Relaxed structures: Ta2O5

Hydrostatic pressure was applied to Ta2O5. The atoms and the lattice relaxed at each pressure.

Ta2O5 (C2/c), relaxed in r2SCAN+rVV10+SOC:
{"group": "C2/c", "cell": {"a": 12.783, "b": 4.842, "c": 5.509, "beta": 104.32}, "sites": [["O", "4e", 0, 0.0975, 0.25], ["O", "8f", 0.1088, 0.4427, 0.969], ["O", "8f", 0.2052, 0.0723, 0.6277], ["Ta", "8f", 0.1397, 0.2458, 0.2632]]}

Ta2O5 (C2/c), at 3 GPa, relaxed in r2SCAN:
{"group": "C2/c", "cell": {"a": 12.759, "b": 4.83, "c": 5.497, "beta": 104.56}, "sites": [["O", "4e", 0, 0.0954, 0.25], ["O", "8f", 0.1082, 0.4415, 0.9662], ["O", "8f", 0.2053, 0.073, 0.6278], ["Ta", "8f", 0.1394, 0.2456, 0.2619]]}

Ta2O5 (C2/c), at 3 GPa, relaxed in PBEsol:
{"group": "C2/c", "cell": {"a": 12.755, "b": 4.828, "c": 5.485, "beta": 104.51}, "sites": [["O", "4e", 0, 0.0939, 0.25], ["O", "8f", 0.1085, 0.4429, 0.9676], ["O", "8f", 0.2056, 0.0736, 0.6283], ["Ta", "8f", 0.1396, 0.2445, 0.2635]]}

Ta2O5 (C2/c), at 3 GPa, relaxed in r2SCAN+rVV10+SOC:
{"group": "C2/c", "cell": {"a": 12.721, "b": 4.808, "c": 5.472, "beta": 105.05}, "sites": [["O", "4e", 0, 0.0904, 0.25], ["O", "8f", 0.107, 0.4391, 0.9601], ["O", "8f", 0.2055, 0.0747, 0.6279], ["Ta", "8f", 0.1389, 0.2452, 0.2594]]}

Ta2O5 (C2/c), at 6 GPa, relaxed in r2SCAN:
{"group": "C2/c", "cell": {"a": 12.7, "b": 4.799, "c": 5.462, "beta": 105.28}, "sites": [["O", "4e", 0, 0.0885, 0.25], ["O", "8f", 0.1064, 0.4384, 0.9578], ["O", "8f", 0.2056, 0.0752, 0.6279], ["Ta", "8f", 0.1386, 0.2449, 0.258]]}

Ta2O5 (C2/c), at 6 GPa, relaxed in PBEsol:
{"group": "C2/c", "cell": {"a": 12.693, "b": 4.794, "c": 5.448, "beta": 105.36}, "sites": [["O", "4e", 0, 0.0859, 0.25], ["O", "8f", 0.1064, 0.4393, 0.9578], ["O", "8f", 0.206, 0.076, 0.6285], ["Ta", "8f", 0.1387, 0.2437, 0.2588]]}

Ta2O5 (C2/c), at 6 GPa, relaxed in r2SCAN+rVV10+SOC:
{"group": "C2/c", "cell": {"a": 12.664, "b": 4.78, "c": 5.438, "beta": 105.74}, "sites": [["O", "4e", 0, 0.084, 0.25], ["O", "8f", 0.1053, 0.4365, 0.9522], ["O", "8f", 0.2058, 0.0767, 0.628], ["Ta", "8f", 0.1381, 0.2445, 0.2555]]}

Ta2O5 (C2/c), at 9 GPa, relaxed in r2SCAN:
{"group": "C2/c", "cell": {"a": 12.646, "b": 4.772, "c": 5.43, "beta": 105.95}, "sites": [["O", "4e", 0, 0.0825, 0.25], ["O", "8f", 0.1049, 0.436, 0.9502], ["O", "8f", 0.2059, 0.0772, 0.628], ["Ta", "8f", 0.1379, 0.2443, 0.2542]]}

Ta2O5 (C2/c), at 9 GPa, relaxed in PBEsol:
{"group": "C2/c", "cell": {"a": 12.636, "b": 4.766, "c": 5.412, "beta": 106.19}, "sites": [["O", "4e", 0, 0.0789, 0.25], ["O", "8f", 0.1047, 0.4367, 0.9488], ["O", "8f", 0.2063, 0.0783, 0.6286], ["Ta", "8f", 0.1377, 0.2428, 0.254]]}

Ta2O5 (C2/c), at 9 GPa, relaxed in r2SCAN+rVV10+SOC:
{"group": "C2/c", "cell": {"a": 12.611, "b": 4.756, "c": 5.407, "beta": 106.38}, "sites": [["O", "4e", 0, 0.0784, 0.25], ["O", "8f", 0.104, 0.4346, 0.9451], ["O", "8f", 0.206, 0.0786, 0.6282], ["Ta", "8f", 0.1374, 0.2437, 0.2517]]}
